Relaxed structures: LaCoO3

In LaCoO3, every La atom was replaced by Sc, Y or Ce. Each began in the structure of LaCoO3, and the atoms and the lattice relaxed within its symmetry.

LaCoO3 (R-3c), relaxed in PBEsol (GPAW):
{"group": "R-3c", "cell": {"a": 5.417, "c": 12.832}, "sites": [["Co", "6b", 0, 0, 0], ["La", "6a", 0, 0, 0.25], ["O", "18e", 0, 0.4404, 0.75]]}
